Relaxed structures: Zn4AsPN6

Biaxial strain was applied to Zn4AsPN6 in the (010) plane. Positive strain is tensile. Indices refer to the conventional cell of the ordered crystal (Cm). The atoms and the rest of the lattice relaxed, so that the only stress is the imposed one.

Zn4AsPN6 (Cm), relaxed in PBEsol+D3(BJ) (SIESTA):
{"group": "Cm", "cell": {"a": 5.475, "b": 9.385, "c": 5.033, "beta": 90.48}, "sites": [["As", "2a", 0.1611, 0.5, 0.5115], ["N", "2a", 0.1254, 0.5, 0.136], ["N", "2a", 0.3545, 0, 0.6703], ["N", "4b", 0.193, 0.1455, 0.1033], ["N", "4b", 0.3175, 0.3419, 0.6061], ["P", "2a", 0.3323, 0, 0.0112], ["Zn", "4b", 0.1609, 0.1624, 0.4958], ["Zn", "4b", 0.342, 0.3312, 0.0009]]}

Zn4AsPN6 (Cm), -1% biaxial strain in the (010) plane, relaxed in r2SCAN (our DFT code):
{"group": "Cm", "cell": {"a": 5.455, "b": 9.526, "c": 4.996, "beta": 90.32}, "sites": [["As", "2a", 0.3397, 0, 0.4886], ["N", "2a", 0.1409, 0.5, 0.3287], ["N", "2a", 0.3777, 0, 0.8586], ["N", "4b", 0.1867, 0.1543, 0.3976], ["N", "4b", 0.3041, 0.3573, 0.8991], ["P", "2a", 0.1664, 0.5, 0.9883], ["Zn", "4b", 0.1588, 0.1696, 0.9988], ["Zn", "4b", 0.338, 0.3359, 0.5017]]}

Zn4AsPN6 (Cm), -1% biaxial strain in the (010) plane, relaxed in PBEsol (our DFT code):
{"group": "Cm", "cell": {"a": 5.437, "b": 9.496, "c": 5.002, "beta": 90.37}, "sites": [["As", "2a", 0.3392, 0, 0.4885], ["N", "2a", 0.143, 0.5, 0.3293], ["N", "2a", 0.3757, 0, 0.86], ["N", "4b", 0.1855, 0.1554, 0.3961], ["N", "4b", 0.3051, 0.3563, 0.898], ["P", "2a", 0.1668, 0.5, 0.9883], ["Zn", "4b", 0.1593, 0.1693, 0.9994], ["Zn", "4b", 0.3378, 0.3361, 0.5027]]}

Zn4AsPN6 (Cm), -1% biaxial strain in the (010) plane, relaxed in PBEsol+D3(BJ) (SIESTA):
{"group": "Cm", "cell": {"a": 5.42, "b": 9.462, "c": 4.982, "beta": 90.48}, "sites": [["As", "2a", 0.3387, 0, 0.489], ["N", "2a", 0.1479, 0.5, 0.3322], ["N", "2a", 0.3718, 0, 0.866], ["N", "4b", 0.1845, 0.1576, 0.3942], ["N", "4b", 0.3053, 0.355, 0.8968], ["P", "2a", 0.1676, 0.5, 0.9893], ["Zn", "4b", 0.1585, 0.1696, 0.9977], ["Zn", "4b", 0.3387, 0.3367, 0.5024]]}

Zn4AsPN6 (Cm), +1% biaxial strain in the (010) plane, relaxed in r2SCAN (our DFT code):
{"group": "Cm", "cell": {"a": 5.566, "b": 9.393, "c": 5.096, "beta": 90.32}, "sites": [["As", "2a", 0.1586, 0.5, 0.5126], ["N", "2a", 0.1181, 0.5, 0.1452], ["N", "2a", 0.3628, 0, 0.6759], ["N", "4b", 0.1946, 0.1438, 0.1012], ["N", "4b", 0.3152, 0.345, 0.6028], ["P", "2a", 0.3345, 0, 0.0132], ["Zn", "4b", 0.1593, 0.1629, 0.4955], ["Zn", "4b", 0.3439, 0.3315, 0.9977]]}

Zn4AsPN6 (Cm), +1% biaxial strain in the (010) plane, relaxed in PBEsol (our DFT code):
{"group": "Cm", "cell": {"a": 5.547, "b": 9.361, "c": 5.103, "beta": 90.37}, "sites": [["As", "2a", 0.1592, 0.5, 0.5125], ["N", "2a", 0.1199, 0.5, 0.1438], ["N", "2a", 0.3609, 0, 0.6754], ["N", "4b", 0.1935, 0.1448, 0.1023], ["N", "4b", 0.3166, 0.3438, 0.6042], ["P", "2a", 0.334, 0, 0.013], ["Zn", "4b", 0.1596, 0.1626, 0.4946], ["Zn", "4b", 0.3433, 0.3319, 0.9972]]}

Zn4AsPN6 (Cm), +1% biaxial strain in the (010) plane, relaxed in PBEsol+D3(BJ) (SIESTA):
{"group": "Cm", "cell": {"a": 5.53, "b": 9.314, "c": 5.083, "beta": 90.48}, "sites": [["As", "2a", 0.1602, 0.5, 0.5119], ["N", "2a", 0.1234, 0.5, 0.1377], ["N", "2a", 0.3562, 0, 0.6727], ["N", "4b", 0.1926, 0.1462, 0.1037], ["N", "4b", 0.3183, 0.3414, 0.6063], ["P", "2a", 0.3327, 0, 0.0119], ["Zn", "4b", 0.159, 0.1615, 0.4946], ["Zn", "4b", 0.3439, 0.3323, 0.9989]]}

Zn4AsPN6 (Cm), +2% biaxial strain in the (010) plane, relaxed in r2SCAN (our DFT code):
{"group": "Cm", "cell": {"a": 5.621, "b": 9.335, "c": 5.147, "beta": 90.32}, "sites": [["As", "2a", 0.1579, 0.5, 0.5132], ["N", "2a", 0.1161, 0.5, 0.147], ["N", "2a", 0.3645, 0, 0.6781], ["N", "4b", 0.1941, 0.1442, 0.1013], ["N", "4b", 0.3159, 0.3447, 0.6029], ["P", "2a", 0.3349, 0, 0.0139], ["Zn", "4b", 0.1582, 0.1624, 0.4943], ["Zn", "4b", 0.3452, 0.332, 0.9961]]}

Zn4AsPN6 (Cm), +2% biaxial strain in the (010) plane, relaxed in PBEsol (our DFT code):
{"group": "Cm", "cell": {"a": 5.602, "b": 9.301, "c": 5.153, "beta": 90.37}, "sites": [["As", "2a", 0.1585, 0.5, 0.5132], ["N", "2a", 0.1178, 0.5, 0.1455], ["N", "2a", 0.3627, 0, 0.6776], ["N", "4b", 0.1929, 0.1452, 0.1024], ["N", "4b", 0.3174, 0.3435, 0.6042], ["P", "2a", 0.3345, 0, 0.0137], ["Zn", "4b", 0.1585, 0.162, 0.4934], ["Zn", "4b", 0.3445, 0.3324, 0.9957]]}

Zn4AsPN6 (Cm), +2% biaxial strain in the (010) plane, relaxed in PBEsol+D3(BJ) (SIESTA):
{"group": "Cm", "cell": {"a": 5.585, "b": 9.251, "c": 5.133, "beta": 90.48}, "sites": [["As", "2a", 0.1599, 0.5, 0.5123], ["N", "2a", 0.1211, 0.5, 0.1393], ["N", "2a", 0.3582, 0, 0.675], ["N", "4b", 0.1913, 0.1466, 0.1039], ["N", "4b", 0.3199, 0.3411, 0.6062], ["P", "2a", 0.3327, 0, 0.0126], ["Zn", "4b", 0.1586, 0.161, 0.4936], ["Zn", "4b", 0.3443, 0.3326, 0.9973]]}

Zn4AsPN6 (Cm), +2% biaxial strain in the (010) plane, other dimensions held, relaxed in r2SCAN (our DFT code):
{"group": "Cm", "cell": {"a": 5.621, "b": 9.457, "c": 5.147, "beta": 90.32}, "sites": [["As", "2a", 0.1581, 0.5, 0.5134], ["N", "2a", 0.1168, 0.5, 0.1465], ["N", "2a", 0.3636, 0, 0.6774], ["N", "4b", 0.195, 0.1434, 0.101], ["N", "4b", 0.3149, 0.3454, 0.6025], ["P", "2a", 0.3348, 0, 0.014], ["Zn", "4b", 0.1589, 0.1631, 0.495], ["Zn", "4b", 0.3446, 0.3312, 0.9966]]}

Zn4AsPN6 (Cm), +2% biaxial strain in the (010) plane, other dimensions held, relaxed in PBEsol (our DFT code):
{"group": "Cm", "cell": {"a": 5.602, "b": 9.425, "c": 5.153, "beta": 90.37}, "sites": [["As", "2a", 0.1588, 0.5, 0.5133], ["N", "2a", 0.1186, 0.5, 0.145], ["N", "2a", 0.3617, 0, 0.6768], ["N", "4b", 0.1939, 0.1444, 0.1021], ["N", "4b", 0.3163, 0.3442, 0.6038], ["P", "2a", 0.3344, 0, 0.0138], ["Zn", "4b", 0.1592, 0.1628, 0.4942], ["Zn", "4b", 0.3439, 0.3316, 0.9962]]}

Zn4AsPN6 (Cm), +2% biaxial strain in the (010) plane, other dimensions held, relaxed in PBEsol+D3(BJ) (SIESTA):
{"group": "Cm", "cell": {"a": 5.585, "b": 9.385, "c": 5.133, "beta": 90.48}, "sites": [["As", "2a", 0.1605, 0.5, 0.5126], ["N", "2a", 0.1221, 0.5, 0.1386], ["N", "2a", 0.3571, 0, 0.674], ["N", "4b", 0.1922, 0.1457, 0.1035], ["N", "4b", 0.3189, 0.3418, 0.6056], ["P", "2a", 0.3326, 0, 0.0128], ["Zn", "4b", 0.1596, 0.1619, 0.4946], ["Zn", "4b", 0.3431, 0.3317, 0.998]]}
